Relaxed structures: Pt3O8

Biaxial strain was applied to Pt3O8 in the (0001) plane. Positive strain is tensile. The atoms and the rest of the lattice relaxed, so that the only stress is the imposed one.

Pt3O8 (R-3), relaxed in TM (VASP):
{"group": "R-3", "cell": {"a": 7.016, "c": 8.189}, "sites": [["O", "6c", 0, 0, 0.1519], ["O", "18f", 0.0108, 0.7432, 0.6223], ["Pt", "9d", 0, 0.5, 0.5]]}

Pt3O8 (R-3), relaxed in LDA (SIESTA):
{"group": "R-3", "cell": {"a": 6.92, "c": 8.103}, "sites": [["O", "6c", 0, 0, 0.1498], ["O", "18f", 0.0088, 0.7419, 0.6235], ["Pt", "9d", 0, 0.5, 0.5]]}

Pt3O8 (R-3), -1% biaxial strain in the (0001) plane, relaxed in r2SCAN (VASP):
{"group": "R-3", "cell": {"a": 6.973, "c": 8.245}, "sites": [["O", "6c", 0, 0, 0.1526], ["O", "18f", 0.0099, 0.7394, 0.625], ["Pt", "9d", 0, 0.5, 0.5]]}

Pt3O8 (R-3), -1% biaxial strain in the (0001) plane, relaxed in PBEsol (VASP):
{"group": "R-3", "cell": {"a": 6.939, "c": 8.228}, "sites": [["O", "6c", 0, 0, 0.1504], ["O", "18f", 0.0093, 0.74, 0.6251], ["Pt", "9d", 0, 0.5, 0.5]]}

Pt3O8 (R-3), -1% biaxial strain in the (0001) plane, relaxed in TM (VASP):
{"group": "R-3", "cell": {"a": 6.946, "c": 8.242}, "sites": [["O", "6c", 0, 0, 0.1498], ["O", "18f", 0.0102, 0.7448, 0.6226], ["Pt", "9d", 0, 0.5, 0.5]]}

Pt3O8 (R-3), -1% biaxial strain in the (0001) plane, relaxed in LDA (SIESTA):
{"group": "R-3", "cell": {"a": 6.851, "c": 8.154}, "sites": [["O", "6c", 0, 0, 0.148], ["O", "18f", 0.0083, 0.7437, 0.6237], ["Pt", "9d", 0, 0.5, 0.5]]}

Pt3O8 (R-3), +1% biaxial strain in the (0001) plane, relaxed in r2SCAN (VASP):
{"group": "R-3", "cell": {"a": 7.114, "c": 8.144}, "sites": [["O", "6c", 0, 0, 0.1573], ["O", "18f", 0.0121, 0.7365, 0.6244], ["Pt", "9d", 0, 0.5, 0.5]]}

Pt3O8 (R-3), +1% biaxial strain in the (0001) plane, relaxed in PBEsol (VASP):
{"group": "R-3", "cell": {"a": 7.079, "c": 8.133}, "sites": [["O", "6c", 0, 0, 0.1542], ["O", "18f", 0.011, 0.7368, 0.6248], ["Pt", "9d", 0, 0.5, 0.5]]}

Pt3O8 (R-3), +1% biaxial strain in the (0001) plane, relaxed in TM (VASP):
{"group": "R-3", "cell": {"a": 7.086, "c": 8.138}, "sites": [["O", "6c", 0, 0, 0.1541], ["O", "18f", 0.0117, 0.7417, 0.6219], ["Pt", "9d", 0, 0.5, 0.5]]}

Pt3O8 (R-3), +1% biaxial strain in the (0001) plane, relaxed in LDA (SIESTA):
{"group": "R-3", "cell": {"a": 6.99, "c": 8.054}, "sites": [["O", "6c", 0, 0, 0.1517], ["O", "18f", 0.0094, 0.7402, 0.6232], ["Pt", "9d", 0, 0.5, 0.5]]}

Pt3O8 (R-3), +2% biaxial strain in the (0001) plane, relaxed in r2SCAN (VASP):
{"group": "R-3", "cell": {"a": 7.185, "c": 8.097}, "sites": [["O", "6c", 0, 0, 0.1603], ["O", "18f", 0.0133, 0.735, 0.6242], ["Pt", "9d", 0, 0.5, 0.5]]}

Pt3O8 (R-3), +2% biaxial strain in the (0001) plane, relaxed in PBEsol (VASP):
{"group": "R-3", "cell": {"a": 7.149, "c": 8.087}, "sites": [["O", "6c", 0, 0, 0.1565], ["O", "18f", 0.012, 0.7352, 0.6247], ["Pt", "9d", 0, 0.5, 0.5]]}

Pt3O8 (R-3), +2% biaxial strain in the (0001) plane, relaxed in TM (VASP):
{"group": "R-3", "cell": {"a": 7.156, "c": 8.088}, "sites": [["O", "6c", 0, 0, 0.1565], ["O", "18f", 0.0127, 0.7402, 0.6216], ["Pt", "9d", 0, 0.5, 0.5]]}

Pt3O8 (R-3), +2% biaxial strain in the (0001) plane, relaxed in LDA (SIESTA):
{"group": "R-3", "cell": {"a": 7.059, "c": 8.006}, "sites": [["O", "6c", 0, 0, 0.1537], ["O", "18f", 0.0099, 0.7384, 0.623], ["Pt", "9d", 0, 0.5, 0.5]]}

Pt3O8 (R-3), +2% biaxial strain in the (0001) plane, other dimensions held, relaxed in r2SCAN (VASP):
{"group": "R-3", "cell": {"a": 7.185, "c": 8.194}, "sites": [["O", "6c", 0, 0, 0.1592], ["O", "18f", 0.0131, 0.7334, 0.6259], ["Pt", "9d", 0, 0.5, 0.5]]}

Pt3O8 (R-3), +2% biaxial strain in the (0001) plane, other dimensions held, relaxed in PBEsol (VASP):
{"group": "R-3", "cell": {"a": 7.149, "c": 8.179}, "sites": [["O", "6c", 0, 0, 0.1556], ["O", "18f", 0.0119, 0.7336, 0.6264], ["Pt", "9d", 0, 0.5, 0.5]]}

Pt3O8 (R-3), +2% biaxial strain in the (0001) plane, other dimensions held, relaxed in TM (VASP):
{"group": "R-3", "cell": {"a": 7.156, "c": 8.189}, "sites": [["O", "6c", 0, 0, 0.1555], ["O", "18f", 0.0127, 0.7387, 0.6233], ["Pt", "9d", 0, 0.5, 0.5]]}

Pt3O8 (R-3), +2% biaxial strain in the (0001) plane, other dimensions held, relaxed in LDA (SIESTA):
{"group": "R-3", "cell": {"a": 7.059, "c": 8.103}, "sites": [["O", "6c", 0, 0, 0.1529], ["O", "18f", 0.01, 0.7369, 0.6248], ["Pt", "9d", 0, 0.5, 0.5]]}
